BaLiTeF (P4/nmm)

BaLiTeF was built from BaCuSeF (P4/nmm) by replacing Se by Te, then replacing Cu by Li.

How was it computed?
Structure relaxed by LDA in the program VASP. Also run on that structure: the hybrid HSE03 (VASP) and r2SCAN (GPAW). Relaxed separately: the machine-learned potential SevenNet-l3i5.

Computing times, on virtual CPUs of a shared server
Method | k-points | One run
LDA (VASP) | 6×6×3 | not given
r2SCAN (GPAW) | 6×6×3 | 4.6 min on 2 CPUs
HSE03 (VASP) | 4×4×2 | not given
SevenNet-l3i5 | n/a | under 1 s on 1 CPU
One run is the wall time to compute the 8-atom cell from scratch, at fixed geometry with those k-points, plus any analysis of its bands, orbitals and charges, which differs between methods.

Spin-orbit coupling is left out of the properties listed below, though the crystal holds Te.

Where are the atoms?
The crystal is tetragonal (P4/nmm). Its primitive cell in fractional coordinates:
a, b, c = 4.414, 4.414, 9.388 Å; α, β, γ = 90°, 90°, 90°
F 0 0 0.5
F 0.5 0.5 0.5
Li 0.5 0.5 0
Li 0 0 0
Te 0 0.5 0.1724
Te 0.5 0 0.8276
Ba 0 0.5 0.6466
Ba 0.5 0 0.3534

Ba has 4 F at 2.60 Å; Li has 4 Te at 2.74 Å.

What does the calculation predict?
Band gap (eV): LDA gives 2.50, HSE03 gives 3.21, r2SCAN gives 3.06
Formation energy (eV/atom): LDA gives −2.467, SevenNet-l3i5 gives −2.331
Volume per atom (Å³): LDA gives 22.86, SevenNet-l3i5 gives 25.39
Mean static permittivity: LDA gives 10.6
Bulk modulus (GPa): LDA gives 43, SevenNet-l3i5 gives 32
Harmonic-mean electron mass (m_e): LDA gives 0.481
Harmonic-mean hole mass (m_e): LDA gives 0.60
Mean electronic permittivity: LDA gives 4.94
Shear modulus (GPa): LDA gives 24, SevenNet-l3i5 gives 16
Debye temperature from elasticity (K): LDA gives 250, SevenNet-l3i5 gives 210

In LDA the gap is direct; the valence edge is mainly Te p.

What is known of its stability?
At 0 K, LDA finds no imaginary vibration at the zone centre.